Relaxed structures: Ba2Au4CuGe3

In Ba2Au4CuGe3, every Au atom was replaced by Ag or Pt. Each began in the structure of Ba2Au4CuGe3, and the atoms and the lattice relaxed within its symmetry.

Ba2Au4CuGe3 (P-4m2), relaxed in PBEsol (VASP):
{"group": "P-4m2", "cell": {"a": 4.568, "c": 10.333}, "sites": [["Au", "1c", 0.5, 0.5, 0.5], ["Au", "1d", 0, 0, 0.5], ["Au", "2g", 0, 0.5, 0.8815], ["Ba", "2g", 0, 0.5, 0.245], ["Cu", "1a", 0, 0, 0], ["Ge", "1b", 0.5, 0.5, 0], ["Ge", "2g", 0, 0.5, 0.6291]]}

Ba2Ag4CuGe3 (P-4m2), relaxed in PBEsol (VASP):
{"group": "P-4m2", "cell": {"a": 4.565, "c": 10.481}, "sites": [["Ag", "1c", 0.5, 0.5, 0.5], ["Ag", "1d", 0, 0, 0.5], ["Ag", "2g", 0, 0.5, 0.8807], ["Ba", "2g", 0, 0.5, 0.2448], ["Cu", "1a", 0, 0, 0], ["Ge", "1b", 0.5, 0.5, 0], ["Ge", "2g", 0, 0.5, 0.6296]]}

Ba2Pt4CuGe3 (P-4m2), unstable to distortion according to a learned potential, relaxed in PBEsol (VASP):
{"group": "P-4m2", "cell": {"a": 4.408, "c": 10.298}, "sites": [["Ba", "2g", 0, 0.5, 0.2429], ["Cu", "1a", 0, 0, 0], ["Ge", "1b", 0.5, 0.5, 0], ["Ge", "2g", 0, 0.5, 0.6235], ["Pt", "1c", 0.5, 0.5, 0.5], ["Pt", "1d", 0, 0, 0.5], ["Pt", "2g", 0, 0.5, 0.8739]]}

Ba2Pt4CuGe3 (P-4m2), held on the lattice of Ba2Au4CuGe3, relaxed in r2SCAN (VASP):
{"group": "P-4m2", "cell": {"a": 4.62, "c": 10.425}, "sites": [["Ba", "2g", 0, 0.5, 0.2434], ["Cu", "1a", 0, 0, 0], ["Ge", "1b", 0.5, 0.5, 0], ["Ge", "2g", 0, 0.5, 0.6143], ["Pt", "1c", 0.5, 0.5, 0.5], ["Pt", "1d", 0, 0, 0.5], ["Pt", "2g", 0, 0.5, 0.8816]]}

Ba2Pt4CuGe3 (P-4m2), held on the lattice of Ba2Au4CuGe3, relaxed in PBEsol (VASP):
{"group": "P-4m2", "cell": {"a": 4.568, "c": 10.333}, "sites": [["Ba", "2g", 0, 0.5, 0.2437], ["Cu", "1a", 0, 0, 0], ["Ge", "1b", 0.5, 0.5, 0], ["Ge", "2g", 0, 0.5, 0.6184], ["Pt", "1c", 0.5, 0.5, 0.5], ["Pt", "1d", 0, 0, 0.5], ["Pt", "2g", 0, 0.5, 0.878]]}
